Trigonal Ti2CAs from first principles

The starting structure is a calculated one from the Alexandria database (agm005103687).

The geometry is from r2SCAN (our DFT code, 500 eV cutoff) under symmetry constraints. Values from the hybrid HSE06 (our DFT code) follow a separate relaxation.

Computing times, on virtual CPUs of a shared AMD EPYC server
Method | k-points | One run
r2SCAN (our DFT code) | 13×13×13 | 86 s on 1 CPU
mBEEF (VASP) | 13×13×13 | not given
TPSS (VASP) | 13×13×13 | not given
HSE06 (our DFT code) | 11×11×11 | 49 s on 6 CPUs
One run is the wall time to compute the 4-atom cell from scratch, at fixed geometry with those k-points, plus any analysis of its bands, orbitals and charges, which differs between methods.

The formation energy's elemental references include diamond-cubic C. The plasma energy is the unscreened one, from the bands' slopes on the Fermi surface, which was sampled on a fine grid of its own, and not on the k-mesh. It is not the plasmon's energy, which is shifted by transitions between bands. Among metals that have been measured, Drude fits to optical data mostly come within 10% of such values for simple and noble metals. They are up to about 40% lower for transition metals and their compounds, and lower still for strongly correlated ones. The mean over directions is a root mean square. The resistivity is only the part that phonons cause in a perfect, ordered crystal, by the Boltzmann equation with harmonic phonons and no thermal expansion. In tests, half of 74 compounds measured 1.1 to 2 times r2SCAN's value, or 1.2 to 2.1 times PBEsol's, in part from their defects. A quarter measured more, carbides often several times as much, and a few about a third less than was computed. The mean over directions is the inverse of the mean conductivity, and is near a polycrystal's value. HSE06 tends to make a metal's bands too wide and its moments too large, so a GGA is often nearer to measurement.

Formation energy (eV/atom): r2SCAN gives −0.986, HSE06 gives −0.982
Volume per atom (Å³): r2SCAN gives 13.27, HSE06 gives 13.02
Resistivity from phonons at 300 K (mean over directions), in μΩ cm: r2SCAN gives 34.7
Drude plasma energy (mean over directions), in eV: r2SCAN gives 4.55

It has no band gap in r2SCAN, and the states at the Fermi level are mainly Ti d. It has none in HSE06 either. PBEsol in our DFT code disagrees on the resistivity from phonons at 300 K (mean over directions), giving 24.9 μΩ cm.

At 0 K, r2SCAN finds no imaginary vibration in a supercell of 500 atoms.

The crystal is trigonal (R3m). Its primitive cell in extended XYZ format, in Å:
4
Lattice="-1.5812 2.7387 0 1.5812 2.7387 0 -1.5812 -0.9129 -6.1282" pbc="T T T"
C -1.581 0.913 -4.964
Ti -1.581 2.739 -0.015
Ti -1.581 2.739 -3.856
As 0 1.826 -1.957